Relaxed structures: ZnO

Films of ZnO with (110) faces were cut to different thicknesses. Each has the bulk's composition, and bare surfaces. The in-plane lattice was held at the bulk's, and all atoms relaxed.

The (110) surface of ZnO (F-43m), 4.9 Å film, relaxed in PBE:
6
Lattice="4.6182 0 0 0 3.2656 0 0 0 16.2656" pbc="T T F"
O 1.253 0 6.501
Zn 2.141 1.633 6.698
Zn 0.056 0 8.133
O 3.548 1.633 8.133
Zn 2.141 1.633 9.568
O 1.253 0 9.764

The (110) surface of ZnO (F-43m), 6.5 Å film, relaxed in PBE:
8
Lattice="4.6182 0 0 0 3.2656 0 0 0 17.8983" pbc="T T F"
O 1.245 0 6.496
Zn 2.127 1.633 6.756
Zn 0.032 0 8.053
O 3.524 1.633 8.145
O 1.214 0 9.753
Zn 2.341 1.633 9.845
Zn 4.436 0 11.142
O 3.554 1.633 11.402

The (110) surface of ZnO (F-43m), 8.2 Å film, relaxed in PBE:
10
Lattice="4.6182 0 0 0 3.2656 0 0 0 19.5311" pbc="T T F"
O 1.228 0 6.502
Zn 2.111 1.633 6.735
Zn 0.035 0 8.092
O 3.517 1.633 8.127
O 1.19 0 9.766
Zn 2.345 1.633 9.766
Zn 0.035 0 11.44
O 3.517 1.633 11.404
Zn 2.111 1.633 12.796
O 1.228 0 13.029

The (110) surface of ZnO (F-43m), 9.8 Å film, relaxed in PBE:
12
Lattice="4.6182 0 0 0 3.2656 0 0 0 21.1639" pbc="T T F"
O 1.223 0 6.499
Zn 2.105 1.633 6.744
Zn 0.022 0 8.078
O 3.508 1.633 8.135
O 1.19 0 9.75
Zn 2.345 1.633 9.795
Zn 0.035 0 11.369
O 3.499 1.633 11.413
O 1.198 0 13.029
Zn 2.331 1.633 13.086
Zn 4.414 0 14.42
O 3.532 1.633 14.665
